Relaxed structures: Ga4TeSe2S

In Ga4TeSe2S, one Ga atom in 16 (site 3 of 4) was replaced by Si, Ge or Sn. All runs used one cell of 32 atoms, in which the atoms and the lattice relaxed.

Si substituting for Ga (site 3 of 4) in Ga4TeSe2S (P3m1), 1 in 16, spin-polarized, relaxed in PBE+D3(BJ) (GPAW):
{"group": "P3m1", "cell": {"a": 7.633, "c": 15.809}, "sites": [["Ga", "1a", 0, 0, 0.587], ["Ga", "1c", "2/3", "1/3", 0.0705], ["Ga", "1c", "2/3", "1/3", 0.9156], ["Ga", "3d", 0.0062, 0.5031, 0.593], ["Ga", "3d", 0.0151, 0.5075, 0.4379], ["Ga", "3d", 0.1665, 0.333, 0.9158], ["Ga", "3d", 0.1665, 0.333, 0.0712], ["S", "1b", "1/3", "2/3", 0.6588], ["S", "3d", 0.3291, 0.1646, 0.65], ["Se", "1a", 0, 0, 0.1456], ["Se", "1a", 0, 0, 0.8422], ["Se", "3d", 0.5001, 0.0001, 0.8425], ["Se", "3d", 0.5005, 0.0009, 0.1453], ["Si", "1a", 0, 0, 0.4294], ["Te", "1b", "1/3", "2/3", 0.3385], ["Te", "3d", 0.3352, 0.1676, 0.3484]]}

Ge substituting for Ga (site 3 of 4) in Ga4TeSe2S (P3m1), 1 in 16, spin-polarized, relaxed in PBE+D3(BJ) (GPAW):
{"group": "P3m1", "cell": {"a": 7.65, "c": 15.822}, "sites": [["Ga", "1a", 0, 0, 0.5942], ["Ga", "1c", "2/3", "1/3", 0.0704], ["Ga", "1c", "2/3", "1/3", 0.9156], ["Ga", "3d", 0.0047, 0.5024, 0.5917], ["Ga", "3d", 0.0089, 0.5045, 0.4365], ["Ga", "3d", 0.1664, 0.3327, 0.071], ["Ga", "3d", 0.1665, 0.333, 0.9158], ["Ge", "1a", 0, 0, 0.433], ["S", "1b", "1/3", "2/3", 0.6563], ["S", "3d", 0.3331, 0.1666, 0.6521], ["Se", "1a", 0, 0, 0.1453], ["Se", "1a", 0, 0, 0.8425], ["Se", "3d", 0.5, 0, 0.8427], ["Se", "3d", 0.5003, 0.0007, 0.1447], ["Te", "1b", "1/3", "2/3", 0.3413], ["Te", "3d", 0.339, 0.1695, 0.3458]]}

Sn substituting for Ga (site 3 of 4) in Ga4TeSe2S (P3m1), 1 in 16, relaxed in PBE+D3(BJ) (GPAW):
{"group": "P3m1", "cell": {"a": 7.683, "c": 15.86}, "sites": [["Ga", "1a", 0, 0, 0.6112], ["Ga", "1c", "2/3", "1/3", 0.0694], ["Ga", "1c", "2/3", "1/3", 0.9147], ["Ga", "3d", 0.002, 0.501, 0.5903], ["Ga", "3d", 0.0025, 0.5012, 0.4345], ["Ga", "3d", 0.1664, 0.3328, 0.0705], ["Ga", "3d", 0.1669, 0.3338, 0.9156], ["S", "1b", "1/3", "2/3", 0.6518], ["S", "3d", 0.3411, 0.1706, 0.6551], ["Se", "1a", 0, 0, 0.144], ["Se", "1a", 0, 0, 0.8431], ["Se", "3d", 0.0008, 0.5004, 0.8429], ["Se", "3d", 0.5004, 0.0008, 0.1433], ["Sn", "1a", 0, 0, 0.4416], ["Te", "1b", "1/3", "2/3", 0.3439], ["Te", "3d", 0.343, 0.1715, 0.3414]]}
